Tetragonal SrCaSn2O6 from first principles

This crystal was modelled from SrTiO3 (I4/mcm) by replacing 50% of the Sr by Ca in an ordered pattern, then replacing Ti by Sn.

Method
PBE: plane-wave DFT, gave the structure
HSE06: hybrid DFT, at the PBE geometry
SevenNet-l3i5: machine-learned potential, relaxed for itself
r2SCAN: meta-GGA DFT, relaxed for itself

Computing times, on virtual CPUs of a shared Intel Xeon (Granite Rapids) server
Method | k-points | One run
PBE | 6×6×6 | 29 s on 1 CPU
r2SCAN | 6×6×6 | 36 s on 1 CPU
HSE06 | 4×4×4 | 3.4 min on 1 CPU
SevenNet-l3i5 | n/a | 1.2 s on 1 CPU
One run is the wall time to compute the 10-atom cell from scratch, at fixed geometry with those k-points, plus any analysis of its bands, orbitals and charges, which differs between methods.

A machine-learned potential finds that this structure, once disturbed, distorts and gains at least 33 meV per atom.

Properties
Band gap (eV): PBE gives 1.80, HSE06 gives 3.32, r2SCAN gives 2.81
Formation energy (eV/atom): PBE gives −2.170, SevenNet-l3i5 gives −2.192, r2SCAN gives −2.455
Volume per atom (Å³): PBE gives 13.33, SevenNet-l3i5 gives 13.37, r2SCAN gives 12.88
Harmonic-mean electron mass (m_e): PBE gives 0.290, r2SCAN gives 0.315
Highest TO phonon at Γ (cm⁻¹): PBE gives 716, SevenNet-l3i5 gives 717

In PBE the gap is direct; the valence edge is mainly O p; the conduction edge is mainly Sn s, O p and O s.

Stability
At 0 K, PBE finds it unstable, with imaginary vibration at the zone centre (down to 142i cm⁻¹).

Structure
data_SrCaSn2O6
_symmetry_space_group_name_H-M 'I-42m'
_symmetry_Int_Tables_number 121
_cell_length_a 5.674
_cell_length_b 5.674
_cell_length_c 8.279
_cell_angle_alpha 90
_cell_angle_beta 90
_cell_angle_gamma 90
loop_
_atom_site_label
_atom_site_fract_x
_atom_site_fract_y
_atom_site_fract_z
O1 0.317 0.317 0.2386
O2 0 0.5 0
Sn1 0 0.5 0.25
Ca1 0 0 0.5
Sr1 0 0 0

Ca has 8 O at 2.46 to 2.84 Å.